Relaxed structures: Ge9C

The outermost plane of Ge on both faces of a (010) film of Ge9C was replaced by Si or Sn. The film has 40 atoms in its cell. They relaxed, at the in-plane lattice that an earlier step gave it.

A (010) film of Ge9C, about 8 Å thick, relaxed in PBEsol:
40
Lattice="11.5545 0 0 -2.6134 9.0834 0 0 0 18.7862" pbc="T T F"
Ge 7.883 0.999 5.901
Ge 4.035 6.711 5.933
Ge -1.694 8.893 6.236
Ge 8.48 5.185 6.338
Ge 9.232 2.827 6.877
Ge 4.092 4.437 6.92
Ge 2.9 1.245 6.958
C 2.731 3.125 6.993
Ge -1.143 6.603 6.97
Ge 5.943 7.926 7.032
Ge 2.831 7.234 8.083
Ge 4.852 0.543 8.174
Ge 6.996 1.818 8.198
Ge 0.779 5.894 8.345
Ge 1.471 3.523 8.406
Ge 5.928 4.019 8.426
Ge -0.62 2.189 8.528
Ge 8.684 8.796 8.53
Ge 7.695 5.752 8.709
C 7.028 7.655 8.669
Ge 3.225 1.211 10.077
C 2.557 3.113 10.117
Ge 4.214 4.254 10.257
Ge 3.85 6.731 10.259
Ge 7.863 1.352 10.441
Ge 5.942 8.065 10.38
Ge -1.156 8.561 10.36
Ge 9.322 5.085 10.613
Ge -0.088 6.36 10.588
Ge 9.915 2.693 10.704
Ge 5.941 2.062 11.816
Ge 1.472 3.384 11.754
Ge 7.371 5.787 11.828
C 7.201 7.667 11.793
Ge 2.148 7.368 11.909
Ge 8.562 8.979 11.866
Ge 4.01 0.643 12.448
Ge 5.39 4.351 12.55
Ge -0.435 2.169 12.853
Ge 0.799 5.541 12.886

A (010) film of Ge9C, about 8 Å thick, relaxed in r2SCAN:
40
Lattice="11.5545 0 0 -2.6134 9.0834 0 0 0 18.7862" pbc="T T F"
Ge 7.839 1.064 5.953
Ge 3.98 6.703 5.952
Ge -1.631 8.856 6.181
Ge 8.56 5.17 6.282
Ge 2.915 1.248 6.922
Ge 9.266 2.827 6.873
Ge 4.1 4.421 6.906
Ge -1.057 6.574 6.887
C 2.729 3.119 7
Ge 5.895 7.945 7.015
Ge 2.803 7.247 8.124
Ge 4.795 0.538 8.225
Ge 6.903 1.836 8.239
Ge 0.787 5.877 8.35
Ge 1.489 3.516 8.424
Ge -0.598 2.188 8.513
Ge 5.891 4.041 8.457
Ge 8.704 8.812 8.453
Ge 7.687 5.738 8.613
C 7.045 7.655 8.612
Ge 3.217 1.197 10.173
C 2.574 3.114 10.175
Ge 4.233 4.27 10.333
Ge 3.873 6.729 10.273
Ge -1.193 8.583 10.329
Ge 7.871 1.335 10.437
Ge 5.96 8.057 10.362
Ge -0.181 6.378 10.547
Ge 9.265 5.08 10.562
Ge 9.887 2.706 10.662
Ge 1.425 3.403 11.772
C 7.2 7.66 11.787
Ge 6.027 2.033 11.899
Ge 7.386 5.79 11.864
Ge 2.182 7.368 11.914
Ge 8.571 8.962 11.88
Ge 4.09 0.629 12.504
Ge 5.453 4.315 12.605
Ge -0.49 2.161 12.834
Ge 0.755 5.605 12.833

A (010) film of Ge9C, about 8 Å thick, with Si for the outermost Ge, relaxed in PBEsol:
40
Lattice="11.5545 0 0 -2.6134 9.0834 0 0 0 19.9811" pbc="T T F"
Si 7.903 0.992 6.592
Si 4.054 6.718 6.695
Ge -1.714 8.899 6.839
Ge 8.485 5.146 6.899
Ge 2.887 1.267 7.537
Ge 9.247 2.792 7.468
Ge 4.106 4.469 7.549
Ge -1.153 6.589 7.547
C 2.744 3.152 7.574
Ge 5.906 7.971 7.677
Ge 2.789 7.248 8.702
Ge 4.81 0.553 8.788
Ge 6.979 1.767 8.769
Ge 1.484 3.522 8.997
Ge 5.964 4.004 9.002
Ge 0.753 5.885 8.954
Ge -0.606 2.186 9.119
Ge 8.708 8.795 9.151
Ge 7.714 5.759 9.274
C 7.044 7.66 9.266
Ge 3.243 1.217 10.707
C 2.574 3.118 10.715
Ge 4.237 4.253 10.831
Ge 3.865 6.728 10.862
Ge 7.837 1.344 11.027
Ge 5.955 8.064 10.984
Ge -1.12 8.545 10.979
Ge 9.28 5.095 11.193
Ge -0.105 6.309 11.212
Ge 9.873 2.706 11.279
Ge 1.435 3.43 12.304
Ge 5.931 2.048 12.434
Ge 7.358 5.809 12.444
C 7.214 7.694 12.407
Ge 8.577 9.011 12.432
Ge 2.163 7.334 12.513
Ge 4.014 0.604 13.082
Ge 5.37 4.357 13.143
Si -0.416 2.177 13.286
Si 0.819 5.533 13.389

A (010) film of Ge9C, about 8 Å thick, with Si for the outermost Ge, relaxed in r2SCAN:
40
Lattice="11.5545 0 0 -2.6134 9.0834 0 0 0 19.9811" pbc="T T F"
Si 7.869 1.056 6.651
Si 3.998 6.708 6.715
Ge -1.647 8.863 6.782
Ge 8.564 5.141 6.852
Ge 2.906 1.269 7.508
Ge 9.28 2.798 7.468
Ge 4.109 4.455 7.538
Ge -1.061 6.564 7.467
C 2.738 3.146 7.583
Ge 5.862 7.982 7.658
Ge 2.763 7.256 8.743
Ge 4.758 0.543 8.838
Ge 6.887 1.792 8.806
Ge 1.498 3.517 9.016
Ge 5.922 4.025 9.033
Ge 0.76 5.869 8.961
Ge -0.583 2.183 9.104
Ge 8.723 8.808 9.07
Ge 7.7 5.742 9.187
C 7.058 7.658 9.208
Ge 3.229 1.2 10.794
C 2.588 3.116 10.773
Ge 4.253 4.266 10.912
Ge 3.887 6.725 10.877
Ge -1.162 8.566 10.948
Ge 7.844 1.327 11.02
Ge 5.969 8.058 10.966
Ge 9.228 5.085 11.143
Ge 9.847 2.715 11.238
Ge -0.197 6.333 11.175
Ge 1.391 3.441 12.323
C 7.209 7.688 12.398
Ge 8.579 8.996 12.443
Ge 6.023 2.023 12.514
Ge 7.376 5.811 12.473
Ge 2.196 7.34 12.513
Ge 4.094 0.599 13.129
Ge 5.437 4.322 13.199
Si -0.473 2.167 13.266
Si 0.785 5.597 13.33

A (010) film of Ge9C, about 8 Å thick, with Sn for the outermost Ge, relaxed in PBEsol:
40
Lattice="11.5545 0 0 -2.6134 9.0834 0 0 0 19.9811" pbc="T T F"
Sn 8.183 0.787 6.128
Sn 4.027 6.749 6.268
Ge -1.773 8.93 6.848
Ge 8.391 5.369 7.079
Ge 9.161 2.901 7.406
Ge 6.406 7.547 7.383
Ge 4.005 4.393 7.482
Ge 2.847 1.245 7.55
C 2.631 3.115 7.655
Ge -1.187 6.695 7.662
Ge 4.928 0.553 8.584
Ge 2.761 7.207 8.6
Ge 7.055 1.907 8.687
Ge 5.896 4.075 9.003
Ge 0.717 5.914 9.015
Ge 1.393 3.533 9.091
Ge 10.817 2.244 9.17
Ge 8.637 8.832 9.167
C 7.035 7.63 9.285
Ge 7.728 5.75 9.499
Ge 3.257 1.208 10.482
C 2.565 3.088 10.696
Ge 4.166 4.291 10.814
Ge 3.733 6.786 10.812
Ge 5.864 8.074 10.89
Ge 7.801 1.372 10.966
Ge -1.188 8.616 10.978
Ge -0.029 6.448 11.294
Ge 9.845 2.666 11.381
Ge 9.398 5.094 11.397
Ge 5.897 2.153 12.319
C 7.101 7.657 12.326
Ge 7.317 5.787 12.431
Ge 8.475 8.934 12.499
Ge 1.935 3.005 12.598
Ge 2.077 7.443 12.575
Ge 3.921 0.827 12.902
Ge 5.311 4.388 13.133
Sn -0.444 2.208 13.714
Sn 1.099 5.328 13.853

A (010) film of Ge9C, about 8 Å thick, with Sn for the outermost Ge, relaxed in r2SCAN (doubtful: this method may have relaxed the cell to another structure than the given one):
40
Lattice="11.5545 0 0 -2.6134 9.0834 0 0 0 19.9811" pbc="T T F"
Sn 7.899 1.069 6.249
Sn 3.959 6.679 6.223
Ge -1.641 8.842 6.781
Ge 8.543 5.232 6.917
Ge 2.89 1.204 7.538
Ge 9.281 2.919 7.483
Ge 4.06 4.33 7.451
Ge -1.07 6.59 7.538
Ge 6.036 7.854 7.51
C 2.68 3.063 7.641
Ge 2.807 7.24 8.654
Ge 4.836 0.543 8.778
Ge 6.933 1.9 8.802
Ge 0.789 5.889 8.976
Ge 8.686 8.831 9.044
Ge 1.46 3.516 9.064
Ge 5.851 4.071 9.057
Ge -0.634 2.206 9.162
C 7.047 7.654 9.208
Ge 7.691 5.741 9.251
Ge 3.221 1.199 10.73
C 2.576 3.113 10.773
Ge 3.836 6.748 10.819
Ge 4.216 4.29 10.937
Ge 5.931 8.058 10.917
Ge -1.233 8.613 10.924
Ge 7.873 1.348 11.005
Ge 9.306 5.085 11.203
Ge -0.151 6.442 11.179
Ge 9.891 2.699 11.327
C 7.15 7.605 12.34
Ge 6.014 2.048 12.443
Ge 7.361 5.745 12.443
Ge 1.565 3.312 12.471
Ge 2.197 7.46 12.498
Ge 8.531 8.872 12.53
Ge 4.072 0.691 13.065
Ge 5.443 4.3 13.2
Sn 0.815 5.611 13.732
Sn -0.512 2.138 13.758
